Relaxed structures: GeCr2SiSe6

In a sheet of GeCr2SiSe6, a fraction x of the Ge atoms was replaced by Sn. Every composition used one cell of 20 atoms with 2 of these sites, and the atoms and the in-plane lattice relaxed.

A sheet of SnGeCr4Si2Se12, spin-polarized, relaxed in PBE:
20
Lattice="-9.5743 5.5277 0 -3.1837 -5.5143 0 0 0 16.2764" pbc="T T F"
Se -4.509 -3.308 6.486
Se -1.292 -2.238 6.471
Se -10.185 -0.032 6.486
Se -7.563 -2.044 6.562
Se -3.999 0.04 6.552
Se -7.54 2.085 6.552
Sn -0.007 -0.011 6.794
Ge -6.372 0.019 7.038
Cr -3.212 -1.833 8.13
Cr -9.556 1.829 8.13
Cr -6.391 -3.652 8.175
Cr -9.541 -1.833 8.175
Si -6.374 0.016 9.339
Si -0.003 -0.005 9.277
Se -2.053 -3.556 9.736
Se -5.237 -1.949 9.786
Se -8.644 0.018 9.786
Se -2.267 -0.003 9.751
Se -5.244 1.973 9.813
Se -8.444 3.563 9.751

A sheet of SnCr2SiSe6, spin-polarized, relaxed in PBE:
20
Lattice="-9.6513 5.5722 0 -3.2123 -5.5639 0 0 0 16.3011" pbc="T T F"
Se -4.51 -3.323 6.539
Se -7.727 -2.239 6.536
Se -1.295 -2.243 6.536
Se -10.274 0.005 6.539
Se -3.843 0.001 6.539
Se -7.73 2.245 6.539
Sn -6.432 0.003 6.845
Sn -0.001 -0.001 6.845
Cr -3.214 -1.854 8.181
Cr -9.65 1.862 8.181
Cr -3.218 1.858 8.181
Cr -6.434 3.714 8.181
Si -3.211 -5.562 9.331
Si -6.431 0.006 9.331
Se -2.077 -3.597 9.792
Se -5.294 -1.96 9.787
Se -8.702 0.007 9.787
Se -2.27 0.003 9.787
Se -5.296 1.971 9.792
Se -8.514 3.608 9.787
